Relaxed structures: Mg2CdZn5O8

One point defect at a time was put into Mg2CdZn5O8: Zn-on-Mg antisite (site 1 of 2); Cd-on-Mg antisite (site 2 of 2); Zn interstitial. The perfect cell has 48 atoms. Its lattice was held, and the atoms relaxed.

Mg2CdZn5O8 (P3m1), relaxed in HSE06:
{"group": "P3m1", "cell": {"a": 3.29, "c": 21.186}, "sites": [["Cd", "1c", "2/3", "1/3", 0.7478], ["Mg", "1b", "1/3", "2/3", 0.1298], ["Mg", "1c", "2/3", "1/3", 0.2507], ["O", "1b", "1/3", "2/3", 0.0367], ["O", "1b", "1/3", "2/3", 0.2771], ["O", "1b", "1/3", "2/3", 0.5207], ["O", "1b", "1/3", "2/3", 0.7927], ["O", "1c", "2/3", "1/3", 0.1578], ["O", "1c", "2/3", "1/3", 0.3987], ["O", "1c", "2/3", "1/3", 0.6429], ["O", "1c", "2/3", "1/3", 0.914], ["Zn", "1b", "1/3", "2/3", 0.3703], ["Zn", "1b", "1/3", "2/3", 0.6144], ["Zn", "1b", "1/3", "2/3", 0.8858], ["Zn", "1c", "2/3", "1/3", 0.0075], ["Zn", "1c", "2/3", "1/3", 0.4924]]}

Mg2CdZn5O8 (P3m1), relaxed in PBEsol:
{"group": "P3m1", "cell": {"a": 3.275, "c": 21.174}, "sites": [["Cd", "1c", "2/3", "1/3", 0.7467], ["Mg", "1b", "1/3", "2/3", 0.1296], ["Mg", "1c", "2/3", "1/3", 0.2514], ["O", "1b", "1/3", "2/3", 0.036], ["O", "1b", "1/3", "2/3", 0.278], ["O", "1b", "1/3", "2/3", 0.5208], ["O", "1b", "1/3", "2/3", 0.7933], ["O", "1c", "2/3", "1/3", 0.1581], ["O", "1c", "2/3", "1/3", 0.3993], ["O", "1c", "2/3", "1/3", 0.6424], ["O", "1c", "2/3", "1/3", 0.9137], ["Zn", "1b", "1/3", "2/3", 0.3709], ["Zn", "1b", "1/3", "2/3", 0.6142], ["Zn", "1b", "1/3", "2/3", 0.8854], ["Zn", "1c", "2/3", "1/3", 0.0068], ["Zn", "1c", "2/3", "1/3", 0.4926]]}

A neutral Zn-on-Mg antisite (site 1 of 2) in Mg2CdZn5O8 (P3m1), 48-atom cell, relaxed in HSE06:
{"group": "P31m", "cell": {"a": 5.698, "c": 21.186}, "sites": [["Cd", "3c", 0, 0.6667, 0.2523], ["Mg", "2b", "1/3", "2/3", 0.8706], ["Mg", "3c", 0, 0.6679, 0.7491], ["O", "1a", 0, 0, 0.2073], ["O", "1a", 0, 0, 0.4793], ["O", "1a", 0, 0, 0.7221], ["O", "1a", 0, 0, 0.964], ["O", "2b", "1/3", "2/3", 0.2073], ["O", "2b", "1/3", "2/3", 0.4792], ["O", "2b", "1/3", "2/3", 0.723], ["O", "2b", "1/3", "2/3", 0.9636], ["O", "3c", 0, 0.6645, 0.842], ["O", "3c", 0, 0.6662, 0.6011], ["O", "3c", 0, 0.6666, 0.0861], ["O", "3c", 0, 0.6667, 0.357], ["Zn", "1a", 0, 0, 0.1143], ["Zn", "1a", 0, 0, 0.3857], ["Zn", "1a", 0, 0, 0.6291], ["Zn", "1a", 0, 0, 0.8702], ["Zn", "2b", "1/3", "2/3", 0.1144], ["Zn", "2b", "1/3", "2/3", 0.3856], ["Zn", "2b", "1/3", "2/3", 0.6297], ["Zn", "3c", 0, 0.6659, 0.9926], ["Zn", "3c", 0, 0.6664, 0.5075]]}

A neutral Zn-on-Mg antisite (site 1 of 2) in Mg2CdZn5O8 (P3m1), 48-atom cell, relaxed in PBEsol:
{"group": "P31m", "cell": {"a": 5.672, "c": 21.174}, "sites": [["Cd", "3c", 0, 0.6665, 0.2533], ["Mg", "2b", "1/3", "2/3", 0.8711], ["Mg", "3c", 0, 0.6683, 0.7486], ["O", "1a", 0, 0, 0.2067], ["O", "1a", 0, 0, 0.4792], ["O", "1a", 0, 0, 0.7211], ["O", "1a", 0, 0, 0.964], ["O", "2b", "1/3", "2/3", 0.2066], ["O", "2b", "1/3", "2/3", 0.479], ["O", "2b", "1/3", "2/3", 0.7223], ["O", "2b", "1/3", "2/3", 0.9643], ["O", "3c", 0, 0.6657, 0.8419], ["O", "3c", 0, 0.6661, 0.6006], ["O", "3c", 0, 0.6667, 0.3576], ["O", "3c", 0, 0.6669, 0.0863], ["Zn", "1a", 0, 0, 0.1147], ["Zn", "1a", 0, 0, 0.3858], ["Zn", "1a", 0, 0, 0.6284], ["Zn", "1a", 0, 0, 0.8702], ["Zn", "2b", "1/3", "2/3", 0.1145], ["Zn", "2b", "1/3", "2/3", 0.3857], ["Zn", "2b", "1/3", "2/3", 0.6293], ["Zn", "3c", 0, 0.6663, 0.9932], ["Zn", "3c", 0, 0.6664, 0.5073]]}

A neutral Zn-on-Mg antisite (site 1 of 2) in Mg2CdZn5O8 (P3m1), 48-atom cell, relaxed in r2SCAN:
{"group": "P31m", "cell": {"a": 5.675, "c": 21.183}, "sites": [["Cd", "3c", 0, 0.6667, 0.253], ["Mg", "2b", "1/3", "2/3", 0.8708], ["Mg", "3c", 0, 0.6681, 0.7489], ["O", "1a", 0, 0, 0.2063], ["O", "1a", 0, 0, 0.4795], ["O", "1a", 0, 0, 0.7217], ["O", "1a", 0, 0, 0.9639], ["O", "2b", "1/3", "2/3", 0.2063], ["O", "2b", "1/3", "2/3", 0.4794], ["O", "2b", "1/3", "2/3", 0.7226], ["O", "2b", "1/3", "2/3", 0.9637], ["O", "3c", 0, 0.6649, 0.8418], ["O", "3c", 0, 0.6662, 0.6009], ["O", "3c", 0, 0.6667, 0.0859], ["O", "3c", 0, 0.6667, 0.3578], ["Zn", "1a", 0, 0, 0.1141], ["Zn", "1a", 0, 0, 0.3862], ["Zn", "1a", 0, 0, 0.6289], ["Zn", "1a", 0, 0, 0.8702], ["Zn", "2b", "1/3", "2/3", 0.1141], ["Zn", "2b", "1/3", "2/3", 0.3861], ["Zn", "2b", "1/3", "2/3", 0.6295], ["Zn", "3c", 0, 0.666, 0.9927], ["Zn", "3c", 0, 0.6664, 0.5076]]}

A neutral Cd-on-Mg antisite (site 2 of 2) in Mg2CdZn5O8 (P3m1), 48-atom cell, relaxed in HSE06:
{"group": "P31m", "cell": {"a": 5.698, "c": 21.186}, "sites": [["Cd", "1a", 0, 0, 0.2521], ["Cd", "1a", 0, 0, 0.7481], ["Cd", "2b", "1/3", "2/3", 0.2524], ["Mg", "2b", "1/3", "2/3", 0.7501], ["Mg", "3c", 0, 0.3371, 0.8733], ["O", "1a", 0, 0, 0.0868], ["O", "1a", 0, 0, 0.3562], ["O", "1a", 0, 0, 0.6013], ["O", "1a", 0, 0, 0.851], ["O", "2b", "1/3", "2/3", 0.0879], ["O", "2b", "1/3", "2/3", 0.3567], ["O", "2b", "1/3", "2/3", 0.5974], ["O", "2b", "1/3", "2/3", 0.8433], ["O", "3c", 0, 0.3314, 0.4777], ["O", "3c", 0, 0.3335, 0.2078], ["O", "3c", 0, 0.3356, 0.9658], ["O", "3c", 0, 0.363, 0.7193], ["Zn", "1a", 0, 0, 0.5073], ["Zn", "1a", 0, 0, 0.9933], ["Zn", "2b", "1/3", "2/3", 0.5046], ["Zn", "2b", "1/3", "2/3", 0.9951], ["Zn", "3c", 0, 0.3324, 0.3846], ["Zn", "3c", 0, 0.3326, 0.1152], ["Zn", "3c", 0, 0.3388, 0.6266]]}

A neutral Cd-on-Mg antisite (site 2 of 2) in Mg2CdZn5O8 (P3m1), 48-atom cell, relaxed in PBEsol:
{"group": "P31m", "cell": {"a": 5.672, "c": 21.174}, "sites": [["Cd", "1a", 0, 0, 0.2532], ["Cd", "1a", 0, 0, 0.7483], ["Cd", "2b", "1/3", "2/3", 0.2534], ["Mg", "2b", "1/3", "2/3", 0.7496], ["Mg", "3c", 0, 0.3376, 0.8735], ["O", "1a", 0, 0, 0.087], ["O", "1a", 0, 0, 0.3568], ["O", "1a", 0, 0, 0.6006], ["O", "1a", 0, 0, 0.8512], ["O", "2b", "1/3", "2/3", 0.0882], ["O", "2b", "1/3", "2/3", 0.3572], ["O", "2b", "1/3", "2/3", 0.5969], ["O", "2b", "1/3", "2/3", 0.843], ["O", "3c", 0, 0.3314, 0.4776], ["O", "3c", 0, 0.3334, 0.2072], ["O", "3c", 0, 0.3356, 0.9665], ["O", "3c", 0, 0.3619, 0.7182], ["Zn", "1a", 0, 0, 0.507], ["Zn", "1a", 0, 0, 0.9939], ["Zn", "2b", "1/3", "2/3", 0.5044], ["Zn", "2b", "1/3", "2/3", 0.9957], ["Zn", "3c", 0, 0.3324, 0.1155], ["Zn", "3c", 0, 0.3325, 0.3847], ["Zn", "3c", 0, 0.338, 0.626]]}

A neutral Cd-on-Mg antisite (site 2 of 2) in Mg2CdZn5O8 (P3m1), 48-atom cell, relaxed in r2SCAN:
{"group": "P31m", "cell": {"a": 5.675, "c": 21.183}, "sites": [["Cd", "1a", 0, 0, 0.2528], ["Cd", "1a", 0, 0, 0.7475], ["Cd", "2b", "1/3", "2/3", 0.2532], ["Mg", "2b", "1/3", "2/3", 0.75], ["Mg", "3c", 0, 0.3372, 0.8733], ["O", "1a", 0, 0, 0.0866], ["O", "1a", 0, 0, 0.3569], ["O", "1a", 0, 0, 0.6014], ["O", "1a", 0, 0, 0.8509], ["O", "2b", "1/3", "2/3", 0.0877], ["O", "2b", "1/3", "2/3", 0.3575], ["O", "2b", "1/3", "2/3", 0.5971], ["O", "2b", "1/3", "2/3", 0.8432], ["O", "3c", 0, 0.331, 0.478], ["O", "3c", 0, 0.3337, 0.2069], ["O", "3c", 0, 0.3356, 0.9659], ["O", "3c", 0, 0.3645, 0.7187], ["Zn", "1a", 0, 0, 0.5077], ["Zn", "1a", 0, 0, 0.9935], ["Zn", "2b", "1/3", "2/3", 0.5046], ["Zn", "2b", "1/3", "2/3", 0.9953], ["Zn", "3c", 0, 0.3322, 0.3851], ["Zn", "3c", 0, 0.3325, 0.115], ["Zn", "3c", 0, 0.3391, 0.6263]]}

A neutral Zn interstitial in Mg2CdZn5O8 (P3m1), 48-atom cell, relaxed in HSE06:
49
Lattice="4.9346 2.849 0 4.9346 -2.849 0 0 0 -21.1862" pbc="T T T"
O 1.626 -0.91 -19.707
O 8.191 -0.936 -19.707
O 4.884 -0.909 -19.561
Zn 8.126 0.925 -19.173
Zn 1.658 0.953 -19.155
Zn 4.917 1.064 -19.173
O 6.436 -1.805 -17.201
O 8.18 0.932 -17.193
O 4.938 1.014 -17.193
Zn 4.818 -0.871 -17.135
Cd 1.594 -0.864 -16.201
Cd 8.134 -0.932 -16.201
Cd 3.721 -0.238 -14.603
O 1.879 -1.023 -13.231
O 3.48 1.75 -13.231
O 5.039 -0.998 -13.07
Zn 1.763 0.893 -12.735
Zn 8.355 0.728 -12.614
Zn 5.201 0.965 -12.614
O 1.765 0.892 -10.728
O 5.073 0.911 -10.654
O 8.337 0.867 -10.654
Zn 1.785 -0.983 -10.181
Zn 5.057 -1.009 -10.233
Zn 3.399 1.812 -10.181
O 1.735 -0.98 -8.203
O 5.022 -0.989 -8.235
O 3.371 1.854 -8.203
Zn 3.381 -1.939 -7.739
Zn 1.722 0.917 -7.719
Zn 5.025 0.907 -7.739
O 3.347 -1.922 -5.769
O 1.701 0.929 -5.753
O 4.993 0.929 -5.769
Mg 1.702 -0.973 -5.329
Mg 4.988 -0.969 -5.336
Mg 3.349 1.879 -5.329
O 1.68 -0.96 -3.377
O 4.967 -0.957 -3.397
O 3.326 1.891 -3.377
Mg 3.332 -1.904 -2.907
Mg 1.67 0.947 -2.917
Mg 4.969 0.933 -2.907
O 6.564 -1.879 -0.957
O 3.31 -1.884 -0.949
O 4.942 0.941 -0.949
Zn 1.653 -0.936 -0.491
Zn 8.226 -0.946 -0.491
Zn 4.936 -0.939 -0.383

A neutral Zn interstitial in Mg2CdZn5O8 (P3m1), 48-atom cell, relaxed in PBEsol:
49
Lattice="4.9118 2.8358 0 4.9118 -2.8358 0 0 0 -21.174" pbc="T T T"
O 1.665 -0.927 -19.614
O 3.283 1.874 -19.614
O 4.933 -0.946 -19.398
Zn 8.101 0.875 -19.025
Zn 4.94 1.072 -19.025
Zn 1.762 0.885 -18.945
Zn 4.888 -0.92 -17.167
O 8.154 0.925 -17.064
O 4.923 1 -17.064
O 6.52 -1.862 -16.988
Cd 8.161 -0.89 -15.917
Cd 6.499 1.902 -15.917
Cd 4.088 -0.458 -14.767
O 1.717 -0.984 -13.522
O 3.358 1.858 -13.522
O 4.986 -0.977 -12.877
Zn 1.766 0.883 -12.857
Zn 8.149 0.804 -12.726
Zn 5.025 1.066 -12.726
O 1.756 0.888 -10.854
O 8.196 0.884 -10.781
O 4.979 0.985 -10.781
Zn 4.987 -0.977 -10.451
Zn 1.707 -0.947 -10.219
Zn 3.32 1.848 -10.219
O 4.97 -0.967 -8.419
O 1.693 -0.96 -8.255
O 3.325 1.867 -8.255
Zn 3.36 -1.894 -7.799
Zn 1.659 0.944 -7.78
Zn 4.968 0.89 -7.799
O 3.33 -1.901 -5.827
O 1.675 0.935 -5.811
O 4.959 0.919 -5.827
Mg 1.684 -0.964 -5.358
Mg 3.324 1.877 -5.358
Mg 4.955 -0.959 -5.329
O 1.678 -0.961 -3.379
O 4.948 -0.955 -3.381
O 3.318 1.88 -3.379
Mg 3.322 -1.899 -2.853
Mg 1.67 0.938 -2.871
Mg 4.952 0.925 -2.853
O 3.33 -1.885 -0.874
O 6.553 -1.881 -0.897
O 4.944 0.912 -0.874
Zn 1.67 -0.942 -0.405
Zn 3.298 1.877 -0.405
Zn 4.947 -0.954 -0.246

A neutral Zn interstitial in Mg2CdZn5O8 (P3m1), 48-atom cell, relaxed in r2SCAN:
49
Lattice="4.9151 2.8377 0 4.9151 -2.8377 0 0 0 -21.1831" pbc="T T T"
O 1.657 -0.92 -19.642
O 3.273 1.88 -19.642
O 4.924 -0.94 -19.425
Zn 8.097 0.881 -19.061
Zn 4.934 1.078 -19.061
Zn 1.747 0.895 -18.976
Zn 4.87 -0.909 -17.185
O 8.152 0.921 -17.101
O 4.927 1.01 -17.101
O 6.504 -1.852 -17.017
Cd 8.163 -0.897 -15.949
Cd 6.507 1.909 -15.949
Cd 4.089 -0.457 -14.76
O 1.734 -0.99 -13.503
O 3.373 1.848 -13.503
O 4.992 -0.979 -12.871
Zn 1.77 0.881 -12.844
Zn 8.165 0.793 -12.71
Zn 5.044 1.063 -12.71
O 1.765 0.884 -10.839
O 8.209 0.878 -10.765
O 4.992 0.982 -10.765
Zn 4.998 -0.982 -10.44
Zn 1.718 -0.952 -10.205
Zn 3.331 1.843 -10.205
O 4.979 -0.971 -8.405
O 1.699 -0.963 -8.242
O 3.332 1.865 -8.242
Zn 3.367 -1.899 -7.79
Zn 1.666 0.942 -7.77
Zn 4.976 0.888 -7.79
O 3.335 -1.904 -5.817
O 1.677 0.935 -5.799
O 4.964 0.919 -5.817
Mg 1.687 -0.966 -5.351
Mg 3.328 1.877 -5.351
Mg 4.959 -0.96 -5.323
O 1.678 -0.961 -3.379
O 4.95 -0.955 -3.383
O 3.32 1.882 -3.379
Mg 3.324 -1.899 -2.862
Mg 1.669 0.94 -2.882
Mg 4.954 0.926 -2.862
O 3.327 -1.884 -0.891
O 6.552 -1.88 -0.916
O 4.943 0.916 -0.891
Zn 1.667 -0.939 -0.424
Zn 3.295 1.881 -0.424
Zn 4.946 -0.952 -0.265
